Relaxed structures: HfZrMo4O16

Hydrostatic pressure was applied to HfZrMo4O16. The atoms and the lattice relaxed at each pressure.

HfZrMo4O16 (C2), at 5 GPa, relaxed in r2SCAN (VASP):
{"group": "C2", "cell": {"a": 11.509, "b": 7.602, "c": 7.344, "beta": 122.23}, "sites": [["Hf", "2a", 0, 0.9815, 0], ["Mo", "4c", 0.2225, 0.7228, 0.506], ["Mo", "4c", 0.2233, 0.2764, 0.0074], ["O", "4c", 0.0916, 0.1115, 0.8318], ["O", "4c", 0.0921, 0.8882, 0.3292], ["O", "4c", 0.1411, 0.7886, 0.0403], ["O", "4c", 0.1427, 0.2151, 0.5436], ["O", "4c", 0.1431, 0.5279, 0.4029], ["O", "4c", 0.1436, 0.4717, 0.9073], ["O", "4c", 0.1504, 0.8273, 0.6877], ["O", "4c", 0.1507, 0.1698, 0.1886], ["Zr", "2b", 0, 0.0198, 0.5]]}

HfZrMo4O16 (C2), at 5 GPa, relaxed in PBEsol (GPAW):
{"group": "C2", "cell": {"a": 11.463, "b": 7.561, "c": 7.306, "beta": 122.01}, "sites": [["Hf", "2a", 0, 0.9812, 0], ["Mo", "4c", 0.223, 0.7237, 0.5067], ["Mo", "4c", 0.2235, 0.276, 0.0072], ["O", "4c", 0.0911, 0.1124, 0.8309], ["O", "4c", 0.0913, 0.8876, 0.33], ["O", "4c", 0.1411, 0.7847, 0.0406], ["O", "4c", 0.1419, 0.2155, 0.542], ["O", "4c", 0.1446, 0.5281, 0.4054], ["O", "4c", 0.1453, 0.4718, 0.9063], ["O", "4c", 0.1511, 0.8293, 0.6887], ["O", "4c", 0.1513, 0.1705, 0.189], ["Zr", "2b", 0, 0.0195, 0.5]]}

HfZrMo4O16 (C2), at 10 GPa, relaxed in r2SCAN (VASP):
{"group": "C2", "cell": {"a": 11.485, "b": 7.42, "c": 7.258, "beta": 122.27}, "sites": [["Hf", "2a", 0, 0.9815, 0], ["Mo", "4c", 0.2259, 0.7246, 0.5051], ["Mo", "4c", 0.227, 0.2742, 0.0069], ["O", "4c", 0.0916, 0.1092, 0.8331], ["O", "4c", 0.0924, 0.8909, 0.3308], ["O", "4c", 0.138, 0.7804, 0.0429], ["O", "4c", 0.14, 0.2236, 0.5469], ["O", "4c", 0.1477, 0.5249, 0.3943], ["O", "4c", 0.1479, 0.8215, 0.687], ["O", "4c", 0.1486, 0.4748, 0.9001], ["O", "4c", 0.1487, 0.1751, 0.1884], ["Zr", "2b", 0, 0.0202, 0.5]]}

HfZrMo4O16 (C2), at 10 GPa, relaxed in PBEsol (GPAW):
{"group": "C2", "cell": {"a": 11.45, "b": 7.362, "c": 7.219, "beta": 122.05}, "sites": [["Hf", "2a", 0, 0.9807, 0], ["Mo", "4c", 0.227, 0.7259, 0.5061], ["Mo", "4c", 0.2275, 0.2737, 0.0066], ["O", "4c", 0.0909, 0.1107, 0.832], ["O", "4c", 0.0912, 0.8895, 0.3314], ["O", "4c", 0.1379, 0.7756, 0.0438], ["O", "4c", 0.1389, 0.2246, 0.5455], ["O", "4c", 0.1487, 0.8233, 0.6883], ["O", "4c", 0.1489, 0.1764, 0.1886], ["O", "4c", 0.1503, 0.5244, 0.3976], ["O", "4c", 0.1512, 0.4755, 0.8986], ["Zr", "2b", 0, 0.02, 0.5]]}

HfZrMo4O16 (C2), at 20 GPa, relaxed in r2SCAN (VASP):
{"group": "C2", "cell": {"a": 11.341, "b": 7.2, "c": 7.135, "beta": 122.71}, "sites": [["Hf", "2a", 0, 0.9818, 0], ["Mo", "4c", 0.2304, 0.7264, 0.5048], ["Mo", "4c", 0.2316, 0.272, 0.0068], ["O", "4c", 0.0965, 0.0993, 0.8379], ["O", "4c", 0.0975, 0.9011, 0.3361], ["O", "4c", 0.1333, 0.7683, 0.0462], ["O", "4c", 0.1357, 0.236, 0.5511], ["O", "4c", 0.1412, 0.8071, 0.6825], ["O", "4c", 0.1421, 0.1893, 0.1843], ["O", "4c", 0.1468, 0.5251, 0.3794], ["O", "4c", 0.1479, 0.4745, 0.8863], ["Zr", "2b", 0, 0.0201, 0.5]]}

HfZrMo4O16 (C2), at 20 GPa, relaxed in PBEsol (GPAW):
{"group": "C2", "cell": {"a": 11.29, "b": 7.14, "c": 7.1, "beta": 122.6}, "sites": [["Hf", "2a", 0, 0.981, 0], ["Mo", "4c", 0.2317, 0.7276, 0.5061], ["Mo", "4c", 0.2326, 0.2713, 0.0067], ["O", "4c", 0.0966, 0.0997, 0.8373], ["O", "4c", 0.0976, 0.9014, 0.3376], ["O", "4c", 0.1329, 0.7624, 0.0474], ["O", "4c", 0.1347, 0.2373, 0.5501], ["O", "4c", 0.1408, 0.8071, 0.6831], ["O", "4c", 0.1415, 0.1928, 0.1835], ["O", "4c", 0.1478, 0.5255, 0.3821], ["O", "4c", 0.1499, 0.4744, 0.8838], ["Zr", "2b", 0, 0.0201, 0.5]]}
